Relaxed structures: AlTaO4

The crystal structure of AlTaO4 was changed from C2/m to Cmmm or I41md. The composition was held, and the atoms and the lattice relaxed within each structure's symmetry.

AlTaO4 (C2/m), relaxed in PBEsol (VASP):
{"group": "C2/m", "cell": {"a": 12.166, "b": 3.785, "c": 6.458, "beta": 107.74}, "sites": [["Al", "4i", 0.2008, 0, 0.8205], ["O", "4i", 0.0576, 0, 0.8653], ["O", "4i", 0.1412, 0, 0.5255], ["O", "4i", 0.1418, 0.5, 0.2022], ["O", "4i", 0.2376, 0.5, 0.8578], ["Ta", "4i", 0.1059, 0, 0.2316]]}

AlTaO4 (I41md), relaxed in PBEsol (VASP):
{"group": "I4_1md", "cell": {"a": 6.474, "c": 5.917}, "sites": [["Al", "4a", 0, 0, 0.2516], ["O", "8b", 0, 0.2995, 0.2531], ["O", "8b", 0, 0.306, 0.7401], ["Ta", "4a", 0, 0, 0.7621]]}
